Relaxed structures: SnSi3Ge4

In SnSi3Ge4, one Sn atom in 4 was replaced by Al or In. All runs used one cell of 32 atoms, in which the atoms and the lattice relaxed.

SnSi3Ge4 (R3m), relaxed in PBEsol (GPAW):
{"group": "R3m", "cell": {"a": 4.021, "c": 39.553}, "sites": [["Ge", "3a", 0, 0, 0.1829], ["Ge", "3a", 0, 0, 0.436], ["Ge", "3a", 0, 0, 0.689], ["Ge", "3a", 0, 0, 0.9426], ["Si", "3a", 0, 0, 0.003], ["Si", "3a", 0, 0, 0.497], ["Si", "3a", 0, 0, 0.75], ["Sn", "3a", 0, 0, 0.2495]]}

Al substituting for Sn in SnSi3Ge4 (R3m), 1 in 4, relaxed in PBEsol (GPAW):
{"group": "R3m", "cell": {"a": 7.976, "c": 39.641}, "sites": [["Al", "3a", 0, 0, 0.2472], ["Ge", "3a", 0, 0, 0.1846], ["Ge", "3a", 0, 0, 0.4362], ["Ge", "3a", 0, 0, 0.6886], ["Ge", "3a", 0, 0, 0.9424], ["Ge", "9b", 0.0007, 0.5004, 0.4363], ["Ge", "9b", 0.0215, 0.5108, 0.9424], ["Ge", "9b", 0.1667, 0.3335, 0.0226], ["Ge", "9b", 0.167, 0.3339, 0.5165], ["Si", "3a", 0, 0, 0.0026], ["Si", "3a", 0, 0, 0.497], ["Si", "3a", 0, 0, 0.7495], ["Si", "9b", 0.0004, 0.5002, 0.75], ["Si", "9b", 0.0007, 0.5004, 0.0025], ["Si", "9b", 0.1679, 0.3358, 0.8305], ["Sn", "9b", 0.0075, 0.5037, 0.2497]]}

In substituting for Sn in SnSi3Ge4 (R3m), 1 in 4, relaxed in PBEsol (GPAW):
{"group": "R3m", "cell": {"a": 7.999, "c": 39.849}, "sites": [["Ge", "3a", 0, 0, 0.1818], ["Ge", "3a", 0, 0, 0.4362], ["Ge", "3a", 0, 0, 0.6893], ["Ge", "3a", 0, 0, 0.9426], ["Ge", "9b", 0.0003, 0.5001, 0.6894], ["Ge", "9b", 0.0017, 0.5009, 0.4361], ["Ge", "9b", 0.0092, 0.5046, 0.9435], ["Ge", "9b", 0.1667, 0.3335, 0.5164], ["In", "3a", 0, 0, 0.2462], ["Si", "3a", 0, 0, 0.0028], ["Si", "3a", 0, 0, 0.4969], ["Si", "3a", 0, 0, 0.7495], ["Si", "9b", 0.0005, 0.5002, 0.7501], ["Si", "9b", "1/6", 0.3333, 0.8299], ["Si", "9b", 0.1669, 0.3338, 0.3365], ["Sn", "9b", 0.0046, 0.5023, 0.2496]]}
